Relaxed structures: AgCuCl2

In AgCuCl2, every Ag atom was replaced by K or Au. Each began in the structure of AgCuCl2, and the atoms and the lattice relaxed within its symmetry.

AuCuCl2 (P4/mmm), held on the lattice of AgCuCl2, relaxed in PBE (GPAW):
{"group": "P4/mmm", "cell": {"a": 3.83, "c": 5.409}, "sites": [["Au", "1a", 0, 0, 0], ["Cl", "1b", 0, 0, 0.5], ["Cl", "1c", 0.5, 0.5, 0], ["Cu", "1d", 0.5, 0.5, 0.5]]}
